Orthorhombic Fe5SiC2 from first principles

The starting structure is that of Fe5B2Si (I4/mcm), with B replaced by C.

VASP relaxed the atoms and the lattice in PBE, with PBE PAW potentials (C, Si, Fe_pv), a 520 eV cutoff, Gaussian smearing of 0.1 eV and 7×7×7 k-points along the computed cell's own vectors. The spins are collinear and spin–orbit coupling is left out, so no moment has an orbital part. An atom's moment is the part within a sphere round it, so the atoms' moments needn't add up to the cell's. In a test, such moments on V to Ni lay typically 0.2 to 0.4 μB from measured ordered moments. In a test, a search of spin orders like the one below ended with antiparallel spins for three in four known antiferromagnets, and with parallel ones for seven in eight ferromagnets.

Computing times, on virtual CPUs of a shared Intel Xeon server
Method | k-points | Work | Runs | Total CPU time
PBE (VASP) | 7×7×7 | 1 cell of 16 atoms, relaxed | 11 | 58 h
A total includes any relaxation, mostly from another method's geometry, and further runs for band edges, spin states, other properties or references, whose cells and meshes can differ.

The relaxed crystal lies within 0.1 Å of the higher symmetry I4/mcm. In a test of crystals so near a higher symmetry, about one in twenty had stopped over 1 meV per atom short of its minimum. The PBE formation energy is against the pure elements, each relaxed by the same method, and has no fitted corrections. In a test on known compounds, such values lay typically 0.05 eV per atom from measured enthalpies, and over 0.18 in one case of ten.

The crystal is orthorhombic (Fmm2). Its 16-atom cell in POSCAR format:
Fe5SiC2
1.0
-2.7773 2.7773 4.8146
2.7773 -2.7773 4.8146
2.7814 2.7814 -4.8146
C Si Fe
4 2 10
Direct
0.8486 0.3486 0.1946
0.1539 0.6539 0.8054
0.3436 0.1576 0.5
0.6576 0.8436 0.5
0.2494 0.2494 0
0.7494 0.7494 0
0.5218 0.0218 0.8028
0.219 0.719 0.1972
0.0205 0.216 0.5
0.716 0.5205 0.5
0.4766 0.9766 0.1943
0.7824 0.2824 0.8057
0.9795 0.7845 0.5
0.2845 0.4795 0.5
0.4987 0.4987 0
0.9987 0.9987 0

Spin moments in μB, in the same order of atoms:
PBE: −0.04 −0.04 −0.02 −0.02 −0.03 −0.03 −1.42 −1.42 1.14 1.14 1.47 1.46 1.06 1.06 0.24 0.24

Net spin moment of the 16-atom cell: PBE gives 4.66 μB
Formation energy: PBE gives 0.094 eV/atom
Volume: PBE gives 9.30 Å³ per atom

In PBE the state given has antiparallel spins that don't cancel, and no gap or one of under 0.1 eV. Its spins started with sizes of 3 μB on Fe. The crystal was first relaxed from a start with parallel spins, and two other patterns of signs were then tried at that geometry. The lower lay 14 meV per atom of Fe below the first state, so it was relaxed in its turn and is the one given. The first had parallel spins, with a net moment of 10.10 μB for this cell. An order that wasn't tried may lie lower. The relaxation kept the symmetry of the atoms and their starting spins. Any distortions of under 0.02 Å were then averaged out. The crystal started in the space group I4/mcm and ended in Fmm2. That change may belong to this one state at 0 K, and need not be seen in a sample.

As the formation energy is positive, the crystal is unstable against its elements in this method.